BaSrSnTiO6 (Pmmm)

BaSrSnTiO6 was built from Ba2HfTiO6 (P4/mmm; itself made from BaTiO3 by substitution) by replacing Hf by Sn, then replacing 50% of the Ba by Sr in an ordered pattern.

We optimised the atoms and lattice with plane-wave PBEsol in VASP, keeping the symmetry. We then ran G0W0@PBE (VASP) on the result. For comparison we relaxed it with the machine-learned potential MACE-MPA-0.

Computing times, on virtual CPUs of a shared server
Method | k-points | One run
PBEsol (VASP) | 5×5×7 | 3.1 min on 1 CPU
HSEsol (VASP) | 3×3×4 | 5.6 min on 8 CPUs
G0W0@PBE (VASP) | 2×2×3 | 12 min on 12 CPUs
MACE-MPA-0 | n/a | under 1 s on 1 CPU
One run is the wall time to compute the 10-atom cell from scratch, at fixed geometry with those k-points, plus any analysis of its bands, orbitals and charges, which differs between methods.

A machine-learned potential finds that this structure, once disturbed, distorts and gains at least 8 meV per atom. The G0W0@PBE k-mesh misses a band edge, which was reached by a step of 0.08 eV along the PBEsol bands. A review of the runs doubts the band gap from HSEsol (VASP), as the step to a band edge, which was taken from another method's bands, may not hold here.

Orthorhombic, Pmmm (No. 47), with a = 4.030 Å, b = 5.669 Å, c = 5.691 Å
O 1b (1/2, 0, 0), 4u (0, 0.252, 0.261), 1h (1/2, 1/2, 1/2)
Ti 1g (0, 1/2, 1/2)
Sr 1d (1/2, 0, 1/2)
Ba 1f (1/2, 1/2, 0)
Sn 1a (0, 0, 0)

Ti has 6 O at 1.96 to 2.01 Å; Sn has 6 O at 2.01 to 2.06 Å.

Property | Method and value
Band gap (eV) | PBEsol gives 2.63, G0W0@PBE gives 4.38
Formation energy (eV/atom) | PBEsol gives −2.775, MACE-MPA-0 gives −2.784
Volume per atom (Å³) | PBEsol gives 13.00, MACE-MPA-0 gives 13.42
Bulk modulus (GPa) | PBEsol gives 167, MACE-MPA-0 gives 149
Harmonic-mean electron mass (m_e) | PBEsol gives 0.398
Harmonic-mean hole mass (m_e) | PBEsol gives 1.07

In PBEsol the gap is indirect; the valence edge is mainly O p; the conduction edge is mainly Ti d and Sn s. mBJ in the program VASP has no result, as it failed a test of convergence.

At 0 K, PBEsol finds it unstable, with imaginary vibration at the zone centre (down to 226i cm⁻¹).